Relaxed structures: TaMn2Ge

In TaMn2Ge, one Ta atom in 8 was replaced by Hf or Pb. All runs used one cell of 32 atoms, in which the atoms and the lattice relaxed.

Hf substituting for Ta in TaMn2Ge (P4/mmm), 1 in 8, spin-polarized, relaxed in PBEsol:
{"group": "I4/mmm", "cell": {"a": 8.177, "c": 12.345}, "sites": [["Ge", "8f", 0.25, 0.25, 0.25], ["Ge", "8h", 0.25, 0.25, 0.5], ["Hf", "2a", 0, 0, 0], ["Mn", "16n", 0, 0.2498, 0.3753], ["Mn", "16n", 0, 0.2528, 0.1272], ["Ta", "2b", 0, 0, 0.5], ["Ta", "4c", 0, 0.5, 0], ["Ta", "4d", 0, 0.5, 0.25], ["Ta", "4e", 0, 0, 0.2502]]}

Pb substituting for Ta in TaMn2Ge (P4/mmm), 1 in 8, spin-polarized, relaxed in PBEsol:
{"group": "I4/mmm", "cell": {"a": 8.243, "c": 12.243}, "sites": [["Ge", "8f", 0.25, 0.25, 0.25], ["Ge", "8h", 0.2425, 0.2425, 0.5], ["Mn", "16n", 0, 0.2485, 0.3738], ["Mn", "16n", 0, 0.2566, 0.1255], ["Pb", "2a", 0, 0, 0], ["Ta", "2b", 0, 0, 0.5], ["Ta", "4c", 0, 0.5, 0], ["Ta", "4d", 0, 0.5, 0.25], ["Ta", "4e", 0, 0, 0.2477]]}
